Relaxed structures from a DFT study of interstitial Cu in Si (Fd-3m)

They can include metastable forms and reference structures, such as a clean host or a free molecule. Learned potentials proposed many of the starting structures, and made any amorphous part.

A periodic cell (CuSi128, charge +1), relaxed in r2SCAN:
129
Lattice="10.8887 -10.8887 0 10.8887 0 10.8887 0 -10.8887 10.8887" pbc="T T T"
Si 10.208 -8.844 2.04
Si 7.484 -6.121 2.049
Si 4.759 -3.397 2.05
Si 2.042 -0.676 2.038
Si 11.582 -12.952 3.383
Si 8.836 -10.203 3.391
Si 6.126 -7.488 3.407
Si 3.405 -4.764 3.41
Si 10.167 -11.628 4.706
Si 12.92 -8.836 4.737
Si 7.482 -8.852 4.766
Si 4.764 -6.129 4.765
Si 10.196 -6.113 4.773
Si 2.041 -3.407 4.768
Si 7.481 -3.396 4.772
Si 4.761 -0.677 4.768
Si 11.568 -15.654 6.131
Si 8.837 -12.942 6.134
Si 14.291 -12.927 6.126
Si 11.479 -10.261 6.08
Si 6.119 -10.207 6.13
Si 3.401 -7.485 6.13
Si 8.835 -7.479 6.123
Si 6.12 -4.765 6.126
Cu 13.175 -9.093 7.212
Si 10.206 -14.295 7.489
Si 7.481 -11.569 7.484
Si 12.912 -11.597 7.498
Si 10.179 -8.859 7.48
Si 4.76 -8.845 7.489
Si 15.683 -8.828 7.497
Si 2.04 -6.125 7.489
Si 7.48 -6.123 7.489
Si 12.942 -6.095 7.481
Si 4.758 -3.406 7.485
Si 10.207 -3.396 7.489
Si 7.49 -0.674 7.486
Si 14.287 -15.653 8.85
Si 17.032 -12.949 8.833
Si 11.583 -7.5 8.839
Si 8.855 -4.771 8.843
Si 11.568 -18.373 8.851
Si 8.845 -15.65 8.86
Si 6.126 -12.931 8.851
Si 11.544 -12.934 8.874
Si 3.401 -10.206 8.851
Si 8.833 -10.216 8.861
Si 14.332 -10.246 8.926
Si 6.121 -7.485 8.851
Si 10.208 -17.013 10.211
Si 7.483 -14.288 10.215
Si 12.928 -14.295 10.211
Si 4.763 -11.568 10.205
Si 10.194 -11.565 10.224
Si 15.702 -11.617 10.238
Si 12.939 -8.854 10.241
Si 2.04 -8.845 10.209
Si 7.479 -8.844 10.212
Si 18.379 -8.843 10.211
Si 4.76 -6.124 10.209
Si 10.214 -6.132 10.203
Si 15.649 -6.111 10.224
Si 7.496 -3.413 10.205
Si 12.928 -3.394 10.212
Si 10.208 -0.676 10.209
Si 11.569 -21.093 11.571
Si 8.845 -18.367 11.577
Si 14.288 -18.374 11.571
Si 17.016 -15.655 11.565
Si 6.125 -15.644 11.584
Si 11.562 -15.65 11.576
Si 3.406 -12.926 11.572
Si 8.838 -12.93 11.584
Si 14.284 -12.937 11.577
Si 19.739 -12.933 11.565
Si 6.121 -10.212 11.572
Si 11.559 -10.215 11.586
Si 17.022 -10.201 11.577
Si 8.854 -7.491 11.565
Si 14.298 -7.475 11.587
Si 11.574 -4.771 11.563
Si 12.928 -17.013 12.928
Si 10.206 -14.288 12.938
Si 15.66 -14.29 12.925
Si 7.481 -11.564 12.939
Si 12.934 -11.567 12.936
Si 18.374 -11.577 12.925
Si 15.652 -8.85 12.936
Si 4.761 -8.847 12.926
Si 10.205 -8.843 12.938
Si 7.497 -6.122 12.919
Si 12.927 -6.12 12.938
Si 10.206 -3.413 12.918
Si 14.294 -21.098 14.295
Si 11.547 -18.352 14.295
Si 17.035 -18.388 14.272
Si 19.74 -15.656 14.291
Si 8.839 -15.643 14.299
Si 14.286 -15.642 14.28
Si 6.122 -12.927 14.299
Si 11.572 -12.93 14.295
Si 17.011 -12.927 14.294
Si 8.849 -10.211 14.299
Si 14.29 -10.205 14.3
Si 11.569 -7.485 14.298
Si 15.711 -16.972 15.594
Si 18.376 -14.292 15.643
Si 12.936 -14.287 15.655
Si 10.214 -11.568 15.655
Si 15.652 -11.568 15.655
Si 7.492 -8.846 15.656
Si 12.928 -8.844 15.657
Si 10.209 -6.124 15.655
Si 17.012 -21.096 17.014
Si 19.737 -18.373 17.019
Si 14.345 -18.284 16.969
Si 11.563 -15.64 17.011
Si 17.026 -15.642 17.023
Si 8.848 -12.925 17.015
Si 14.29 -12.925 17.019
Si 11.569 -10.206 17.019
Si 18.38 -17.011 18.378
Si 15.652 -14.285 18.373
Si 12.929 -11.565 18.378
Si 10.209 -8.844 18.377
Si 19.737 -21.092 19.739
Si 11.568 -12.926 19.739
Si 17.018 -18.349 19.763
Si 14.299 -15.637 19.75

A periodic cell (CuSi54, charge +1), relaxed in r2SCAN:
55
Lattice="8.1665 -8.1665 0 8.1665 0 8.1665 0 -8.1665 8.1665" pbc="T T T"
Cu 7.944 -9.289 1.571
Si 7.506 -6.078 2.018
Si 4.778 -3.377 2.022
Si 2.106 -0.63 2.05
Si 6.179 -7.522 3.366
Si 3.451 -4.788 3.361
Si 8.903 -10.243 3.48
Si 4.813 -6.151 4.708
Si 7.496 -3.378 4.744
Si 7.516 -8.859 4.781
Si 10.204 -6.09 4.778
Si 2.113 -3.456 4.755
Si 4.778 -0.667 4.752
Si 8.849 -12.917 6.107
Si 6.129 -10.205 6.131
Si 11.575 -10.191 6.105
Si 3.446 -7.493 6.081
Si 8.863 -7.475 6.131
Si 6.156 -4.785 6.079
Si 2.119 -6.08 7.4
Si 4.741 -3.459 7.399
Si 7.478 -0.642 7.428
Si 7.502 -11.556 7.473
Si 4.78 -8.832 7.476
Si 10.217 -8.846 7.476
Si 7.495 -6.119 7.475
Si 12.915 -6.095 7.493
Si 10.196 -3.366 7.496
Si 8.911 -15.527 8.8
Si 6.131 -12.904 8.833
Si 14.196 -10.254 8.79
Si 3.413 -10.182 8.844
Si 8.854 -10.197 8.842
Si 6.135 -7.474 8.843
Si 11.565 -7.477 8.841
Si 8.849 -4.757 8.841
Si 11.58 -12.919 8.852
Si 10.214 -11.554 10.193
Si 12.916 -8.852 10.187
Si 7.494 -8.835 10.192
Si 4.775 -6.115 10.195
Si 10.206 -6.12 10.193
Si 7.46 -3.449 10.214
Si 11.586 -15.599 11.608
Si 8.861 -12.906 11.57
Si 14.258 -12.925 11.604
Si 6.134 -10.189 11.559
Si 11.564 -10.202 11.57
Si 8.846 -7.475 11.559
Si 12.914 -11.547 12.943
Si 10.207 -8.832 12.911
Si 7.492 -6.117 12.918
Si 14.264 -15.605 14.289
Si 11.555 -12.898 14.314
Si 8.85 -10.187 14.282

A periodic cell (CuSi128, charge +1), relaxed in r2SCAN:
129
Lattice="10.8887 -10.8887 0 10.8887 0 10.8887 0 -10.8887 10.8887" pbc="T T T"
Cu 10.651 -12.014 1.592
Si 10.216 -8.819 2.037
Si 7.49 -6.122 2.041
Si 4.777 -3.401 2.037
Si 2.104 -0.66 2.053
Si 8.864 -10.224 3.385
Si 6.134 -7.496 3.393
Si 3.427 -4.787 3.38
Si 11.61 -12.969 3.495
Si 7.497 -8.858 4.748
Si 10.212 -11.573 4.79
Si 12.924 -8.831 4.778
Si 4.778 -6.138 4.757
Si 10.208 -6.12 4.762
Si 2.098 -3.458 4.788
Si 7.489 -3.401 4.76
Si 4.772 -0.68 4.763
Si 11.566 -15.663 6.128
Si 8.842 -12.938 6.138
Si 14.303 -12.927 6.128
Si 6.135 -10.213 6.114
Si 11.576 -10.204 6.138
Si 3.407 -7.492 6.116
Si 8.854 -7.496 6.113
Si 6.13 -4.768 6.115
Si 10.214 -14.294 7.487
Si 7.486 -11.568 7.487
Si 12.933 -11.575 7.487
Si 4.779 -8.847 7.469
Si 10.208 -8.847 7.486
Si 15.654 -8.846 7.488
Si 2.052 -6.127 7.478
Si 7.488 -6.138 7.468
Si 12.93 -6.121 7.489
Si 4.767 -3.412 7.478
Si 10.21 -3.402 7.473
Si 7.487 -0.681 7.48
Si 11.569 -18.369 8.833
Si 8.849 -15.654 8.846
Si 14.291 -15.651 8.845
Si 6.131 -12.935 8.846
Si 11.571 -12.932 8.848
Si 17.009 -12.93 8.834
Si 3.43 -10.227 8.821
Si 8.851 -10.211 8.847
Si 14.293 -10.21 8.845
Si 6.133 -7.492 8.842
Si 11.575 -7.491 8.845
Si 8.866 -4.79 8.821
Si 2.104 -8.816 10.147
Si 7.456 -3.464 10.148
Si 10.217 -17.01 10.202
Si 7.491 -14.293 10.206
Si 12.932 -14.293 10.205
Si 4.778 -11.571 10.206
Si 10.21 -11.571 10.207
Si 15.649 -11.577 10.202
Si 7.49 -8.85 10.205
Si 12.932 -8.851 10.206
Si 18.362 -8.834 10.218
Si 4.768 -6.128 10.194
Si 10.212 -6.138 10.205
Si 15.649 -6.121 10.212
Si 12.928 -3.399 10.209
Si 10.196 -0.667 10.151
Si 11.619 -20.999 11.527
Si 19.638 -12.979 11.529
Si 8.847 -18.361 11.563
Si 14.305 -18.368 11.572
Si 6.131 -15.653 11.566
Si 11.572 -15.651 11.568
Si 17.007 -15.665 11.573
Si 3.416 -12.935 11.562
Si 8.851 -12.932 11.568
Si 14.29 -12.933 11.567
Si 6.131 -10.209 11.57
Si 11.571 -10.211 11.567
Si 17.001 -10.208 11.562
Si 8.849 -7.491 11.57
Si 14.292 -7.491 11.567
Si 11.573 -4.774 11.562
Si 12.934 -17.01 12.924
Si 10.211 -14.291 12.927
Si 15.649 -14.294 12.924
Si 7.491 -11.57 12.926
Si 12.931 -11.571 12.927
Si 18.347 -11.577 12.925
Si 10.211 -8.85 12.926
Si 4.772 -8.845 12.927
Si 15.651 -8.85 12.928
Si 7.485 -6.133 12.927
Si 12.929 -6.135 12.925
Si 10.189 -3.463 12.944
Si 14.303 -21.063 14.323
Si 11.578 -18.36 14.297
Si 17.015 -18.376 14.299
Si 14.293 -15.654 14.292
Si 19.703 -15.665 14.323
Si 8.85 -15.65 14.29
Si 6.13 -12.927 14.289
Si 11.571 -12.932 14.289
Si 16.999 -12.938 14.298
Si 8.851 -10.211 14.288
Si 14.29 -10.211 14.288
Si 11.568 -7.491 14.29
Si 12.931 -14.292 15.647
Si 10.21 -11.57 15.647
Si 7.491 -8.851 15.648
Si 12.931 -8.85 15.647
Si 15.653 -17.012 15.653
Si 18.36 -14.284 15.666
Si 15.649 -11.568 15.652
Si 10.209 -6.133 15.652
Si 17.015 -21.091 17.015
Si 14.295 -18.367 17.023
Si 19.732 -18.377 17.015
Si 11.574 -15.653 17.011
Si 17.008 -15.656 17.023
Si 8.849 -12.927 17.009
Si 14.293 -12.935 17.01
Si 11.568 -10.21 17.008
Si 18.375 -17.014 18.376
Si 15.65 -14.29 18.377
Si 12.932 -11.571 18.361
Si 10.211 -8.848 18.368
Si 19.707 -21.067 19.73
Si 17.008 -18.367 19.738
Si 14.29 -15.65 19.74
Si 11.576 -12.935 19.723

A periodic cell (CuSi54, charge +1), relaxed in HSE06:
55
Lattice="8.1665 -8.1665 0 8.1665 0 8.1665 0 -8.1665 8.1665" pbc="T T T"
Si 7.484 -6.127 2.043
Si 4.762 -3.405 2.042
Si 2.003 -0.716 1.999
Si 8.848 -10.208 3.423
Si 6.123 -7.486 3.406
Si 3.405 -4.767 3.406
Si 7.481 -8.845 4.759
Si 4.765 -6.125 4.758
Si 10.185 -6.132 4.762
Si 2.046 -3.408 4.758
Si 7.482 -3.407 4.761
Si 4.757 -0.706 4.759
Si 8.854 -12.92 6.14
Si 6.135 -10.205 6.139
Si 11.557 -10.216 6.14
Si 3.407 -7.486 6.122
Si 8.841 -7.501 6.14
Si 6.123 -4.768 6.125
Si 7.491 -11.566 7.488
Si 10.204 -8.853 7.489
Si 4.764 -8.842 7.478
Si 2.049 -6.128 7.477
Si 7.481 -6.126 7.478
Si 12.927 -6.123 7.513
Si 4.765 -3.409 7.478
Si 10.178 -3.374 7.509
Si 7.506 -0.701 7.502
Si 8.842 -15.637 8.843
Si 11.562 -12.925 8.848
Si 3.417 -10.21 8.846
Si 14.275 -10.205 8.843
Si 6.134 -7.496 8.849
Si 8.847 -4.781 8.845
Si 6.136 -12.92 8.857
Si 8.848 -10.212 8.855
Si 11.557 -7.499 8.858
Si 10.209 -11.57 10.204
Si 7.49 -8.851 10.203
Si 12.932 -8.847 10.209
Si 4.765 -6.127 10.186
Si 10.21 -6.123 10.208
Si 7.524 -3.363 10.164
Si 11.523 -15.703 11.53
Si 14.343 -12.886 11.527
Si 8.846 -12.924 11.566
Si 6.133 -10.212 11.564
Si 11.563 -10.209 11.567
Si 8.85 -7.495 11.563
Cu 12.915 -14.276 12.917
Si 12.938 -11.55 12.927
Si 10.212 -8.845 12.927
Si 7.512 -6.119 12.924
Si 14.319 -15.681 14.328
Si 11.531 -12.896 14.339
Si 8.844 -10.206 14.28

A periodic cell (CuSi54, net moment 1 μB), relaxed in HSE06:
55
Lattice="8.1665 -8.1665 0 8.1665 0 8.1665 0 -8.1665 8.1665" pbc="T T T"
Si 7.486 -6.125 2.036
Si 4.765 -3.403 2.036
Si 2.008 -0.712 1.999
Si 8.847 -10.209 3.424
Si 6.124 -7.487 3.401
Si 3.404 -4.765 3.402
Si 7.483 -8.845 4.762
Si 4.765 -6.126 4.754
Si 10.201 -6.124 4.762
Si 2.045 -3.407 4.763
Si 7.486 -3.405 4.757
Si 4.766 -0.692 4.758
Si 8.848 -12.93 6.134
Si 6.127 -10.21 6.135
Si 11.568 -10.211 6.135
Si 3.404 -7.485 6.125
Si 8.847 -7.49 6.136
Si 6.125 -4.766 6.123
Si 7.486 -11.571 7.487
Si 4.766 -8.842 7.479
Si 10.21 -8.848 7.486
Si 2.047 -6.123 7.481
Si 7.482 -6.128 7.48
Si 12.927 -6.125 7.479
Si 4.763 -3.409 7.48
Si 10.167 -3.358 7.505
Si 7.52 -0.713 7.497
Si 8.843 -15.641 8.843
Si 3.414 -10.208 8.846
Si 14.279 -10.204 8.842
Si 8.85 -4.778 8.845
Si 6.123 -12.933 8.85
Si 11.568 -12.93 8.856
Si 8.848 -10.21 8.853
Si 6.129 -7.491 8.855
Si 11.569 -7.487 8.851
Si 10.206 -11.568 10.208
Si 7.491 -8.852 10.208
Si 12.929 -8.849 10.203
Si 4.765 -6.128 10.198
Si 10.21 -6.126 10.203
Si 7.517 -3.369 10.165
Si 11.526 -15.699 11.542
Si 14.337 -12.89 11.54
Si 8.847 -12.93 11.573
Si 6.128 -10.212 11.572
Si 11.567 -10.21 11.573
Si 8.851 -7.491 11.572
Cu 12.913 -14.276 12.921
Si 12.926 -11.562 12.93
Si 10.213 -8.847 12.923
Si 7.498 -6.13 12.924
Si 14.315 -15.679 14.33
Si 11.53 -12.899 14.344
Si 8.845 -10.205 14.286

A periodic cell (CuSi54, charge -1), relaxed in HSE06:
55
Lattice="8.1665 -8.1665 0 8.1665 0 8.1665 0 -8.1665 8.1665" pbc="T T T"
Si 7.489 -6.126 2.026
Si 4.764 -3.4 2.027
Si 2.016 -0.704 2.011
Si 8.846 -10.21 3.426
Si 6.125 -7.487 3.394
Si 3.404 -4.765 3.395
Si 4.765 -6.126 4.748
Si 7.486 -8.845 4.764
Si 10.209 -6.109 4.761
Si 2.044 -3.405 4.764
Si 7.49 -3.403 4.753
Si 4.78 -0.688 4.755
Si 8.844 -12.94 6.128
Si 6.119 -10.212 6.13
Si 11.577 -10.207 6.13
Si 3.403 -7.485 6.125
Si 8.853 -7.481 6.131
Si 6.127 -4.766 6.123
Si 7.482 -11.575 7.483
Si 4.767 -8.845 7.478
Si 10.216 -8.845 7.483
Si 2.044 -6.123 7.48
Si 7.487 -6.128 7.479
Si 12.928 -6.126 7.452
Si 4.763 -3.406 7.479
Si 10.153 -3.341 7.514
Si 7.534 -0.728 7.502
Si 8.848 -15.647 8.847
Si 6.115 -12.943 8.844
Si 14.283 -10.209 8.847
Si 11.578 -7.476 8.845
Si 11.573 -12.935 8.854
Si 3.408 -10.201 8.851
Si 8.849 -10.21 8.852
Si 6.125 -7.486 8.853
Si 8.844 -4.772 8.852
Si 10.208 -11.568 10.207
Si 7.491 -8.852 10.207
Si 12.93 -8.85 10.192
Si 4.763 -6.131 10.193
Si 10.208 -6.125 10.192
Si 7.501 -3.382 10.182
Si 11.534 -15.689 11.554
Si 8.845 -12.932 11.573
Si 14.321 -12.905 11.556
Si 6.128 -10.217 11.573
Si 11.568 -10.204 11.574
Si 8.855 -7.49 11.573
Si 12.909 -11.563 12.931
Si 10.212 -8.849 12.92
Si 7.495 -6.146 12.923
Cu 12.906 -14.278 12.956
Si 14.322 -15.689 14.336
Si 8.847 -10.204 14.292
Si 11.521 -12.889 14.356

A periodic cell (CuSi54, charge +1), relaxed in DD-RSH-CAM:
55
Lattice="8.1665 -8.1665 0 8.1665 0 8.1665 0 -8.1665 8.1665" pbc="T T T"
Si 7.484 -6.127 2.043
Si 4.762 -3.405 2.042
Si 2 -0.719 1.996
Si 8.847 -10.208 3.425
Si 6.123 -7.486 3.406
Si 3.405 -4.767 3.406
Si 7.481 -8.844 4.758
Si 4.765 -6.125 4.758
Si 10.183 -6.132 4.762
Si 2.047 -3.408 4.758
Si 7.482 -3.407 4.761
Si 4.757 -0.708 4.759
Si 8.855 -12.92 6.14
Si 6.136 -10.204 6.14
Si 11.556 -10.217 6.14
Si 3.407 -7.486 6.122
Si 8.84 -7.501 6.14
Si 6.123 -4.768 6.124
Si 7.491 -11.566 7.487
Si 10.204 -8.853 7.489
Si 4.763 -8.842 7.478
Si 2.05 -6.128 7.476
Si 7.48 -6.126 7.477
Si 12.927 -6.123 7.515
Si 4.765 -3.41 7.477
Si 10.176 -3.372 7.511
Si 7.509 -0.704 7.505
Si 8.843 -15.636 8.843
Si 11.562 -12.925 8.847
Si 3.419 -10.21 8.846
Si 14.274 -10.205 8.843
Si 6.134 -7.497 8.848
Si 8.847 -4.782 8.845
Si 6.137 -12.919 8.858
Si 8.848 -10.212 8.856
Si 11.557 -7.5 8.859
Si 10.209 -11.57 10.204
Si 7.489 -8.851 10.203
Si 12.932 -8.847 10.21
Si 4.765 -6.127 10.183
Si 10.211 -6.123 10.208
Si 7.527 -3.36 10.161
Si 11.52 -15.706 11.526
Si 14.346 -12.882 11.523
Si 8.845 -12.924 11.566
Si 6.133 -10.213 11.564
Si 11.562 -10.208 11.566
Si 8.851 -7.495 11.563
Cu 12.915 -14.276 12.917
Si 12.938 -11.548 12.927
Si 10.213 -8.844 12.927
Si 7.514 -6.119 12.925
Si 14.323 -15.685 14.332
Si 11.528 -12.892 14.342
Si 8.844 -10.206 14.279

A periodic cell (CuSi54, net moment 1 μB), relaxed in DD-RSH-CAM:
55
Lattice="8.1665 -8.1665 0 8.1665 0 8.1665 0 -8.1665 8.1665" pbc="T T T"
Si 7.485 -6.128 2.035
Si 4.762 -3.403 2.035
Si 2.006 -0.714 1.997
Si 8.847 -10.208 3.425
Si 6.123 -7.486 3.402
Si 3.404 -4.767 3.401
Si 7.482 -8.845 4.761
Si 4.765 -6.125 4.754
Si 10.19 -6.125 4.761
Si 2.046 -3.407 4.759
Si 7.487 -3.403 4.759
Si 4.766 -0.701 4.76
Si 8.851 -12.927 6.137
Si 6.128 -10.206 6.138
Si 11.564 -10.214 6.138
Si 3.405 -7.486 6.123
Si 8.844 -7.494 6.138
Si 6.125 -4.766 6.124
Si 7.487 -11.569 7.488
Si 4.764 -8.843 7.48
Si 10.208 -8.85 7.489
Si 2.047 -6.127 7.478
Si 7.484 -6.125 7.479
Si 12.928 -6.126 7.486
Si 4.765 -3.407 7.479
Si 10.166 -3.357 7.505
Si 7.523 -0.718 7.5
Si 8.843 -15.642 8.843
Si 3.412 -10.209 8.847
Si 14.28 -10.205 8.845
Si 8.85 -4.776 8.846
Si 6.125 -12.931 8.853
Si 11.565 -12.928 8.851
Si 8.848 -10.211 8.857
Si 6.131 -7.492 8.851
Si 11.566 -7.49 8.854
Si 10.207 -11.568 10.208
Si 7.49 -8.851 10.207
Si 12.932 -8.848 10.201
Si 4.765 -6.127 10.187
Si 10.209 -6.124 10.2
Si 7.521 -3.366 10.165
Si 11.521 -15.703 11.538
Si 14.343 -12.884 11.534
Si 8.842 -12.928 11.57
Si 6.131 -10.216 11.57
Si 11.564 -10.204 11.572
Si 8.854 -7.492 11.569
Cu 12.915 -14.277 12.919
Si 12.926 -11.551 12.928
Si 10.21 -8.847 12.925
Si 7.508 -6.129 12.925
Si 14.322 -15.686 14.338
Si 11.527 -12.895 14.349
Si 8.846 -10.206 14.288

A periodic cell (CuSi54, charge -1), relaxed in DD-RSH-CAM:
55
Lattice="8.1665 -8.1665 0 8.1665 0 8.1665 0 -8.1665 8.1665" pbc="T T T"
Si 7.487 -6.128 2.026
Si 4.763 -3.401 2.026
Si 2.012 -0.708 2.004
Si 8.847 -10.209 3.428
Si 6.124 -7.487 3.397
Si 3.404 -4.767 3.396
Si 4.765 -6.125 4.747
Si 7.484 -8.846 4.762
Si 10.197 -6.115 4.76
Si 2.044 -3.406 4.76
Si 7.49 -3.4 4.753
Si 4.776 -0.698 4.759
Si 8.85 -12.936 6.135
Si 6.12 -10.205 6.137
Si 11.571 -10.213 6.136
Si 3.403 -7.487 6.121
Si 8.846 -7.485 6.136
Si 6.127 -4.764 6.122
Si 7.483 -11.572 7.482
Si 4.763 -8.843 7.48
Si 10.213 -8.845 7.483
Si 2.046 -6.128 7.477
Si 7.486 -6.124 7.478
Si 12.928 -6.128 7.461
Si 4.766 -3.405 7.478
Si 10.152 -3.341 7.511
Si 7.537 -0.733 7.503
Si 8.845 -15.647 8.846
Si 6.118 -12.94 8.846
Si 11.575 -7.481 8.849
Si 11.567 -12.93 8.851
Si 3.409 -10.205 8.852
Si 8.849 -10.211 8.852
Si 14.283 -10.208 8.85
Si 6.13 -7.489 8.852
Si 8.846 -4.773 8.851
Si 10.205 -11.564 10.207
Si 7.494 -8.854 10.206
Si 12.931 -8.85 10.193
Si 4.763 -6.129 10.181
Si 10.208 -6.124 10.19
Si 7.51 -3.375 10.176
Si 11.529 -15.694 11.547
Si 14.33 -12.897 11.547
Si 8.842 -12.93 11.572
Si 6.129 -10.217 11.572
Si 11.566 -10.201 11.575
Si 8.856 -7.489 11.571
Si 12.914 -11.552 12.93
Si 10.209 -8.849 12.919
Si 7.505 -6.14 12.924
Cu 12.909 -14.279 12.954
Si 14.329 -15.693 14.346
Si 8.848 -10.205 14.292
Si 11.519 -12.888 14.36
